Relaxed structures: TiNbRu2

One point defect at a time was put into TiNbRu2: Nb vacancy; Ti-on-Nb antisite. The perfect cell has 32 atoms. Its lattice was held, and the atoms relaxed.

A neutral Nb vacancy in TiNbRu2 (P4/mmm), 32-atom cell, relaxed in r2SCAN:
{"group": "I4mm", "cell": {"a": 6.149, "c": 25.508}, "sites": [["Nb", "2a", 0, 0, 0.3123], ["Nb", "2a", 0, 0, 0.6856], ["Nb", "2a", 0, 0, 0.8113], ["Nb", "4b", 0, 0.5, 0.1847], ["Nb", "4b", 0, 0.5, 0.3132], ["Ru", "8c", 0.2472, 0.2472, 0.2476], ["Ru", "8c", 0.249, 0.249, 0.1225], ["Ru", "8c", 0.2492, 0.2492, 0.3795], ["Ru", "8c", 0.2496, 0.2496, 0.0007], ["Ti", "2a", 0, 0, 0.0635], ["Ti", "2a", 0, 0, 0.4403], ["Ti", "2a", 0, 0, 0.5631], ["Ti", "2a", 0, 0, 0.9397], ["Ti", "4b", 0, 0.5, 0.0614], ["Ti", "4b", 0, 0.5, 0.4398]]}

A neutral Nb vacancy in TiNbRu2 (P4/mmm), 32-atom cell, relaxed in PBEsol:
{"group": "I4mm", "cell": {"a": 6.104, "c": 25.402}, "sites": [["Nb", "2a", 0, 0, 0.3128], ["Nb", "2a", 0, 0, 0.6855], ["Nb", "2a", 0, 0, 0.811], ["Nb", "4b", 0, 0.5, 0.1846], ["Nb", "4b", 0, 0.5, 0.3132], ["Ru", "8c", 0.246, 0.246, 0.2471], ["Ru", "8c", 0.2481, 0.2481, 0.1225], ["Ru", "8c", 0.2492, 0.2492, 0.3798], ["Ru", "8c", 0.2496, 0.2496, 0.0008], ["Ti", "2a", 0, 0, 0.0632], ["Ti", "2a", 0, 0, 0.4406], ["Ti", "2a", 0, 0, 0.5632], ["Ti", "2a", 0, 0, 0.9397], ["Ti", "4b", 0, 0.5, 0.0616], ["Ti", "4b", 0, 0.5, 0.4398]]}

A neutral Ti-on-Nb antisite in TiNbRu2 (P4/mmm), 32-atom cell, relaxed in r2SCAN:
{"group": "I4mm", "cell": {"a": 6.149, "c": 25.508}, "sites": [["Nb", "2a", 0, 0, 0.315], ["Nb", "2a", 0, 0, 0.6853], ["Nb", "2a", 0, 0, 0.8144], ["Nb", "4b", 0, 0.5, 0.1845], ["Nb", "4b", 0, 0.5, 0.3151], ["Ru", "8c", 0.2462, 0.2462, 0.245], ["Ru", "8c", 0.2488, 0.2488, 0.1214], ["Ru", "8c", 0.2495, 0.2495, 0.3819], ["Ru", "8c", 0.2499, 0.2499, 0.0012], ["Ti", "2a", 0, 0, 0.0607], ["Ti", "2a", 0, 0, 0.1841], ["Ti", "2a", 0, 0, 0.4406], ["Ti", "2a", 0, 0, 0.5608], ["Ti", "2a", 0, 0, 0.9402], ["Ti", "4b", 0, 0.5, 0.0605], ["Ti", "4b", 0, 0.5, 0.4404]]}

A neutral Ti-on-Nb antisite in TiNbRu2 (P4/mmm), 32-atom cell, relaxed in PBEsol:
{"group": "I4mm", "cell": {"a": 6.104, "c": 25.402}, "sites": [["Nb", "2a", 0, 0, 0.3152], ["Nb", "2a", 0, 0, 0.6853], ["Nb", "2a", 0, 0, 0.8143], ["Nb", "4b", 0, 0.5, 0.1845], ["Nb", "4b", 0, 0.5, 0.3151], ["Ru", "8c", 0.2458, 0.2458, 0.2455], ["Ru", "8c", 0.2487, 0.2487, 0.1211], ["Ru", "8c", 0.2496, 0.2496, 0.3819], ["Ru", "8c", 0.2499, 0.2499, 0.0011], ["Ti", "2a", 0, 0, 0.0606], ["Ti", "2a", 0, 0, 0.1839], ["Ti", "2a", 0, 0, 0.4407], ["Ti", "2a", 0, 0, 0.5609], ["Ti", "2a", 0, 0, 0.9402], ["Ti", "4b", 0, 0.5, 0.0605], ["Ti", "4b", 0, 0.5, 0.4404]]}
